Relaxed structures: GeSb2Se2Te2

In GeSb2Se2Te2, every Sb atom was replaced by Sc or Bi. Each began in the structure of GeSb2Se2Te2, and the atoms and the lattice relaxed within its symmetry.

GeSb2Se2Te2 (I-4m2), unstable to distortion according to a learned potential, relaxed in PBEsol (VASP):
{"group": "I-4m2", "cell": {"a": 5.874, "c": 11.181}, "sites": [["Ge", "2a", 0, 0, 0], ["Sb", "2b", 0, 0, 0.5], ["Sb", "2d", 0, 0.5, 0.75], ["Se", "4e", 0, 0, 0.2462], ["Te", "4f", 0, 0.5, 0.0226]]}

GeSc2Se2Te2 (I-4m2), unstable to distortion according to a learned potential, relaxed in PBEsol (VASP):
{"group": "I-4m2", "cell": {"a": 5.71, "c": 10.815}, "sites": [["Ge", "2a", 0, 0, 0], ["Sc", "2b", 0, 0, 0.5], ["Sc", "2d", 0, 0.5, 0.75], ["Se", "4e", 0, 0, 0.2547], ["Te", "4f", 0, 0.5, 0.0146]]}

GeBi2Se2Te2 (I-4m2), unstable to distortion according to a learned potential, relaxed in PBEsol (VASP):
{"group": "I-4m2", "cell": {"a": 5.987, "c": 11.348}, "sites": [["Bi", "2b", 0, 0, 0.5], ["Bi", "2d", 0, 0.5, 0.75], ["Ge", "2a", 0, 0, 0], ["Se", "4e", 0, 0, 0.242], ["Te", "4f", 0, 0.5, 0.0258]]}
